Relaxed structures: TaMoS2Te2

In TaMoS2Te2, one S atom in 8 (next to 3 Mo) was replaced by P or As. All runs used one cell of 24 atoms, in which the atoms and the lattice relaxed.

TaMoS2Te2 (P3m1), relaxed in PBE+D3(BJ) (VASP):
{"group": "P3m1", "cell": {"a": 3.394, "c": 12.749}, "sites": [["Mo", "1b", "1/3", "2/3", 0.739], ["S", "1b", "1/3", "2/3", 0.1202], ["S", "1c", "2/3", "1/3", 0.6264], ["Ta", "1c", "2/3", "1/3", 0.236], ["Te", "1b", "1/3", "2/3", 0.3909], ["Te", "1c", "2/3", "1/3", 0.8876]]}

P substituting for S (next to 3 Mo) in TaMoS2Te2 (P3m1), 1 in 8, relaxed in PBE+D3(BJ) (VASP) (doubtful: the cells may differ in a second way, such as a distortion that only some of them made, so their differences needn't come from the stated change):
{"group": "P3m1", "cell": {"a": 6.807, "c": 12.686}, "sites": [["Mo", "1b", "1/3", "2/3", 0.7365], ["Mo", "3d", 0.3347, 0.1674, 0.7366], ["P", "1a", 0, 0, 0.6265], ["S", "1b", "1/3", "2/3", 0.1268], ["S", "3d", 0.3266, 0.1633, 0.12], ["S", "3d", 0.5001, 0.0001, 0.625], ["Ta", "1a", 0, 0, 0.239], ["Ta", "3d", 0.5074, 0.0148, 0.2364], ["Te", "1a", 0, 0, 0.8845], ["Te", "1b", "1/3", "2/3", 0.3868], ["Te", "3d", 0.002, 0.501, 0.8867], ["Te", "3d", 0.3337, 0.1669, 0.3953]]}
